Relaxed structures: In2Al3Sb5

One point defect at a time was put into In2Al3Sb5: In-on-Al antisite (site 1 of 3); Al-on-Sb antisite (site 5 of 5); Sb interstitial. The perfect cell has 30 atoms. Its lattice was held, and the atoms relaxed.

In2Al3Sb5 (Cm), relaxed in PBE (VASP):
{"group": "Cm", "cell": {"a": 7.827, "b": 4.519, "c": 18.639, "beta": 98.05}, "sites": [["Al", "2a", 0.1976, 0, 0.5922], ["Al", "2a", 0.3, 0.5, 0.4], ["Al", "2a", 0.4025, 0, 0.2074], ["In", "2a", 0.0019, 0, 0.0065], ["In", "2a", 0.0982, 0.5, 0.795], ["Sb", "2a", 0.054, 0, 0.1618], ["Sb", "2a", 0.1495, 0.5, 0.9493], ["Sb", "2a", 0.2459, 0, 0.7378], ["Sb", "2a", 0.349, 0.5, 0.5464], ["Sb", "2a", 0.4513, 0, 0.3538]]}

A neutral In-on-Al antisite (site 1 of 3) in In2Al3Sb5 (Cm), 30-atom cell, relaxed in PBE (VASP):
30
Lattice="-6.7784 -3.9135 0 6.7784 -3.9135 0 2.2595 1.3045 18.4552" pbc="T T T"
Sb 0.001 -5.232 0.912
Sb 4.507 -5.21 0.912
Sb 2.265 -1.302 0.912
In 0.002 -5.248 3.753
In 4.494 -5.202 3.753
In 2.284 -1.29 3.752
Sb 0 -2.609 4.695
Sb -4.517 -2.609 4.842
Sb 4.519 -2.607 4.842
Al -4.518 -2.609 7.53
In 0.001 -2.608 7.52
Al 4.52 -2.608 7.53
Sb -2.354 -3.968 8.421
Sb 2.356 -3.968 8.421
Sb 6.779 -3.803 8.421
Al -2.273 -3.921 11.107
Al 2.275 -3.923 11.107
Al 6.778 -3.896 11.107
Sb 0.001 -5.205 11.948
Sb -2.248 -1.31 11.948
Sb 2.249 -1.31 11.941
Al 0 -5.211 14.643
Al -2.254 -1.308 14.643
Al 2.254 -1.308 14.634
Sb -4.519 -2.612 15.462
Sb 0.003 -2.607 15.481
Sb 4.516 -2.608 15.462
In -4.521 -2.618 18.319
In 0.005 -2.606 18.335
In 4.51 -2.606 18.319

A neutral Al-on-Sb antisite (site 5 of 5) in In2Al3Sb5 (Cm), 30-atom cell, relaxed in PBE (VASP):
30
Lattice="-6.7784 -3.9135 0 6.7784 -3.9135 0 2.2595 1.3045 18.4552" pbc="T T T"
Sb -0.043 -5.195 0.895
Sb -2.261 -1.354 0.895
Sb 2.295 -1.284 0.899
In -0.004 -5.215 3.753
In -2.259 -1.31 3.753
In 2.265 -1.301 3.757
Sb 2.26 -6.521 4.831
Sb -0.001 -2.61 4.838
Sb 4.52 -2.609 4.831
Al 2.257 -6.52 7.541
Al 0.002 -2.608 7.546
Al 4.52 -2.612 7.541
Sb -2.26 -3.914 8.389
Sb 2.261 -3.914 8.395
Sb 6.778 -3.912 8.395
Al -2.253 -3.91 11.122
Al 2.253 -3.909 11.126
Al 0 -0.008 11.126
Sb -0.001 -5.222 11.971
Sb 4.515 -5.217 11.971
Sb 2.263 -1.303 11.972
Al 0.005 -5.143 14.731
Al -2.192 -1.338 14.731
Al 2.198 -1.34 14.73
Al 0.001 -2.608 15.342
Sb -4.515 -2.608 15.441
Sb 4.521 -2.606 15.441
In -0.005 -2.612 18.09
In -4.52 -2.611 18.307
In 4.516 -2.609 18.307

A neutral Sb interstitial in In2Al3Sb5 (Cm), 30-atom cell, spin-polarized, relaxed in PBE (VASP):
31
Lattice="-6.7784 -3.9135 0 6.7784 -3.9135 0 2.2595 1.3045 18.4552" pbc="T T T"
In 2.248 -3.908 0.291
Sb -0.055 -5.268 1.041
Sb 2.258 -1.23 1.033
Sb -2.192 -1.332 1.202
In 0.042 -5.263 3.875
In 2.303 -1.297 3.865
In -2.132 -1.376 4.015
Sb -4.467 -2.624 4.932
Sb 4.549 -2.629 4.89
Sb 0.126 -2.681 4.971
Al 4.532 -2.61 7.546
Al -4.487 -2.619 7.601
Al 0.054 -2.642 7.634
Sb 0.006 0 8.348
Sb -2.229 -3.937 8.407
Sb 2.318 -3.929 8.44
Al 6.724 -3.865 11.016
Al -2.253 -3.969 11.092
Al 2.323 -3.891 11.122
Sb 2.162 -1.24 11.846
Sb 0.064 -5.2 11.92
Sb -2.211 -1.372 11.889
Sb 4.228 -2.488 14.111
Al 0.12 -5.283 14.632
Al -2.123 -1.349 14.597
Al 2.025 -1.159 14.598
Sb 0.027 -2.728 15.541
Sb -4.365 -2.55 15.497
Sb 5.816 -3.304 16.362
In 0.014 -2.567 18.419
In 2.23 1.276 18.374
